Relaxed structures: Ge3Sn

A uniaxial stress strained Ge3Sn along [11-20]. Positive strain is tensile. Indices refer to the conventional cell of the ordered crystal (R3m). On the cubic axes of the simpler crystal in which Sn and Ge aren't told apart, [11-20] is of the type <110>. The atoms and the rest of the lattice relaxed, so that the only stress is the imposed one.

Ge3Sn (R3m), -3% uniaxial strain along [11-20], relaxed in PBE (GPAW):
{"group": "Cm", "cell": {"a": 7.407, "b": 4.11, "c": 7.412, "beta": 109.99}, "sites": [["Ge", "2a", 0.001, 0, 0.9988], ["Ge", "2a", 0.3697, 0, 0.1124], ["Ge", "2a", 0.3781, 0.5, 0.6409], ["Sn", "2a", 0.0012, 0.5, 0.4979]]}

Ge3Sn (R3m), -1.5% uniaxial strain along [11-20], relaxed in PBE (GPAW):
{"group": "Cm", "cell": {"a": 7.373, "b": 4.174, "c": 7.382, "beta": 109.72}, "sites": [["Ge", "2a", 0.0004, 0, 0.999], ["Ge", "2a", 0.3702, 0, 0.1121], ["Ge", "2a", 0.3789, 0.5, 0.6402], ["Sn", "2a", 0.0005, 0.5, 0.4986]]}

Ge3Sn (R3m), +1.5% uniaxial strain along [11-20], relaxed in PBE (GPAW):
{"group": "Cm", "cell": {"a": 7.305, "b": 4.301, "c": 7.324, "beta": 109.15}, "sites": [["Ge", "2a", 0.0008, 0, 0.0003], ["Ge", "2a", 0.1194, 0, 0.3612], ["Ge", "2a", 0.1289, 0.5, 0.8885], ["Sn", "2a", 0.0009, 0.5, 0.4999]]}

Ge3Sn (R3m), +3% uniaxial strain along [11-20], relaxed in PBE (GPAW):
{"group": "Cm", "cell": {"a": 7.272, "b": 4.364, "c": 7.295, "beta": 108.84}, "sites": [["Ge", "2a", 0.0014, 0, 0], ["Ge", "2a", 0.1186, 0, 0.3618], ["Ge", "2a", 0.1285, 0.5, 0.8889], ["Sn", "2a", 0.0016, 0.5, 0.4993]]}

Ge3Sn (R3m), +3% uniaxial strain along [11-20], other dimensions held, relaxed in PBE (GPAW):
{"group": "Cm", "cell": {"a": 7.339, "b": 4.364, "c": 7.353, "beta": 109.43}, "sites": [["Ge", "2a", 0.001, 0, 0.0002], ["Ge", "2a", 0.119, 0, 0.3619], ["Ge", "2a", 0.1284, 0.5, 0.8888], ["Sn", "2a", 0.0016, 0.5, 0.4991]]}
